Relaxed structures: InAl5PAs5

Hydrostatic pressure was applied to InAl5PAs5. The atoms and the lattice relaxed at each pressure.

InAl5PAs5 (Pmm2), relaxed in N12 (VASP):
{"group": "Pmm2", "cell": {"a": 4.0, "b": 4.007, "c": 16.978}, "sites": [["Al", "1a", 0, 0, 0.3366], ["Al", "1a", 0, 0, 0.6658], ["Al", "1d", 0.5, 0.5, 0.1718], ["Al", "1d", 0.5, 0.5, 0.501], ["Al", "1d", 0.5, 0.5, 0.83], ["As", "1b", 0, 0.5, 0.2543], ["As", "1b", 0, 0.5, 0.5835], ["As", "1c", 0.5, 0, 0.0909], ["As", "1c", 0.5, 0, 0.4189], ["As", "1c", 0.5, 0, 0.748], ["In", "1a", 0, 0, 0.9946], ["P", "1b", 0, 0.5, 0.9046]]}

InAl5PAs5 (Pmm2), at 2 GPa, relaxed in r2SCAN (VASP):
{"group": "Pmm2", "cell": {"a": 4.001, "b": 4.009, "c": 16.992}, "sites": [["Al", "1a", 0, 0, 0.3365], ["Al", "1a", 0, 0, 0.6655], ["Al", "1d", 0.5, 0.5, 0.1718], ["Al", "1d", 0.5, 0.5, 0.501], ["Al", "1d", 0.5, 0.5, 0.8298], ["As", "1b", 0, 0.5, 0.2543], ["As", "1b", 0, 0.5, 0.5833], ["As", "1c", 0.5, 0, 0.0911], ["As", "1c", 0.5, 0, 0.4188], ["As", "1c", 0.5, 0, 0.7478], ["In", "1a", 0, 0, 0.9951], ["P", "1b", 0, 0.5, 0.905]]}

InAl5PAs5 (Pmm2), at 2 GPa, relaxed in PBEsol (VASP):
{"group": "Pmm2", "cell": {"a": 4.002, "b": 4.01, "c": 16.963}, "sites": [["Al", "1a", 0, 0, 0.3362], ["Al", "1a", 0, 0, 0.6659], ["Al", "1d", 0.5, 0.5, 0.1713], ["Al", "1d", 0.5, 0.5, 0.5011], ["Al", "1d", 0.5, 0.5, 0.8304], ["As", "1b", 0, 0.5, 0.2539], ["As", "1b", 0, 0.5, 0.5836], ["As", "1c", 0.5, 0, 0.0904], ["As", "1c", 0.5, 0, 0.4188], ["As", "1c", 0.5, 0, 0.7483], ["In", "1a", 0, 0, 0.9948], ["P", "1b", 0, 0.5, 0.9054]]}

InAl5PAs5 (Pmm2), at 2 GPa, relaxed in N12 (VASP):
{"group": "Pmm2", "cell": {"a": 3.967, "b": 3.974, "c": 16.832}, "sites": [["Al", "1a", 0, 0, 0.3366], ["Al", "1a", 0, 0, 0.6657], ["Al", "1d", 0.5, 0.5, 0.1719], ["Al", "1d", 0.5, 0.5, 0.5011], ["Al", "1d", 0.5, 0.5, 0.83], ["As", "1b", 0, 0.5, 0.2544], ["As", "1b", 0, 0.5, 0.5835], ["As", "1c", 0.5, 0, 0.091], ["As", "1c", 0.5, 0, 0.4189], ["As", "1c", 0.5, 0, 0.7479], ["In", "1a", 0, 0, 0.9946], ["P", "1b", 0, 0.5, 0.9045]]}

InAl5PAs5 (Pmm2), at 4 GPa, relaxed in r2SCAN (VASP):
{"group": "Pmm2", "cell": {"a": 3.971, "b": 3.98, "c": 16.861}, "sites": [["Al", "1a", 0, 0, 0.3365], ["Al", "1a", 0, 0, 0.6655], ["Al", "1d", 0.5, 0.5, 0.1718], ["Al", "1d", 0.5, 0.5, 0.501], ["Al", "1d", 0.5, 0.5, 0.8298], ["As", "1b", 0, 0.5, 0.2543], ["As", "1b", 0, 0.5, 0.5833], ["As", "1c", 0.5, 0, 0.0912], ["As", "1c", 0.5, 0, 0.4189], ["As", "1c", 0.5, 0, 0.7478], ["In", "1a", 0, 0, 0.995], ["P", "1b", 0, 0.5, 0.9049]]}

InAl5PAs5 (Pmm2), at 4 GPa, relaxed in PBEsol (VASP):
{"group": "Pmm2", "cell": {"a": 3.971, "b": 3.979, "c": 16.824}, "sites": [["Al", "1a", 0, 0, 0.3363], ["Al", "1a", 0, 0, 0.6659], ["Al", "1d", 0.5, 0.5, 0.1714], ["Al", "1d", 0.5, 0.5, 0.5011], ["Al", "1d", 0.5, 0.5, 0.8304], ["As", "1b", 0, 0.5, 0.2539], ["As", "1b", 0, 0.5, 0.5836], ["As", "1c", 0.5, 0, 0.0905], ["As", "1c", 0.5, 0, 0.4188], ["As", "1c", 0.5, 0, 0.7483], ["In", "1a", 0, 0, 0.9947], ["P", "1b", 0, 0.5, 0.9053]]}

InAl5PAs5 (Pmm2), at 4 GPa, relaxed in N12 (VASP):
{"group": "Pmm2", "cell": {"a": 3.937, "b": 3.944, "c": 16.7}, "sites": [["Al", "1a", 0, 0, 0.3366], ["Al", "1a", 0, 0, 0.6657], ["Al", "1d", 0.5, 0.5, 0.1719], ["Al", "1d", 0.5, 0.5, 0.5011], ["Al", "1d", 0.5, 0.5, 0.83], ["As", "1b", 0, 0.5, 0.2543], ["As", "1b", 0, 0.5, 0.5834], ["As", "1c", 0.5, 0, 0.0911], ["As", "1c", 0.5, 0, 0.4189], ["As", "1c", 0.5, 0, 0.748], ["In", "1a", 0, 0, 0.9945], ["P", "1b", 0, 0.5, 0.9045]]}

InAl5PAs5 (Pmm2), at 8 GPa, relaxed in r2SCAN (VASP):
{"group": "Pmm2", "cell": {"a": 3.919, "b": 3.928, "c": 16.629}, "sites": [["Al", "1a", 0, 0, 0.3365], ["Al", "1a", 0, 0, 0.6655], ["Al", "1d", 0.5, 0.5, 0.1719], ["Al", "1d", 0.5, 0.5, 0.501], ["Al", "1d", 0.5, 0.5, 0.8297], ["As", "1b", 0, 0.5, 0.2544], ["As", "1b", 0, 0.5, 0.5833], ["As", "1c", 0.5, 0, 0.0914], ["As", "1c", 0.5, 0, 0.4189], ["As", "1c", 0.5, 0, 0.7477], ["In", "1a", 0, 0, 0.9949], ["P", "1b", 0, 0.5, 0.9047]]}

InAl5PAs5 (Pmm2), at 8 GPa, relaxed in PBEsol (VASP):
{"group": "Pmm2", "cell": {"a": 3.917, "b": 3.926, "c": 16.579}, "sites": [["Al", "1a", 0, 0, 0.3363], ["Al", "1a", 0, 0, 0.6658], ["Al", "1d", 0.5, 0.5, 0.1715], ["Al", "1d", 0.5, 0.5, 0.5011], ["Al", "1d", 0.5, 0.5, 0.8303], ["As", "1b", 0, 0.5, 0.254], ["As", "1b", 0, 0.5, 0.5835], ["As", "1c", 0.5, 0, 0.0907], ["As", "1c", 0.5, 0, 0.4188], ["As", "1c", 0.5, 0, 0.7482], ["In", "1a", 0, 0, 0.9946], ["P", "1b", 0, 0.5, 0.9051]]}

InAl5PAs5 (Pmm2), at 8 GPa, relaxed in N12 (VASP):
{"group": "Pmm2", "cell": {"a": 3.885, "b": 3.892, "c": 16.467}, "sites": [["Al", "1a", 0, 0, 0.3367], ["Al", "1a", 0, 0, 0.6656], ["Al", "1d", 0.5, 0.5, 0.172], ["Al", "1d", 0.5, 0.5, 0.5011], ["Al", "1d", 0.5, 0.5, 0.8299], ["As", "1b", 0, 0.5, 0.2545], ["As", "1b", 0, 0.5, 0.5834], ["As", "1c", 0.5, 0, 0.0913], ["As", "1c", 0.5, 0, 0.419], ["As", "1c", 0.5, 0, 0.7479], ["In", "1a", 0, 0, 0.9945], ["P", "1b", 0, 0.5, 0.9042]]}
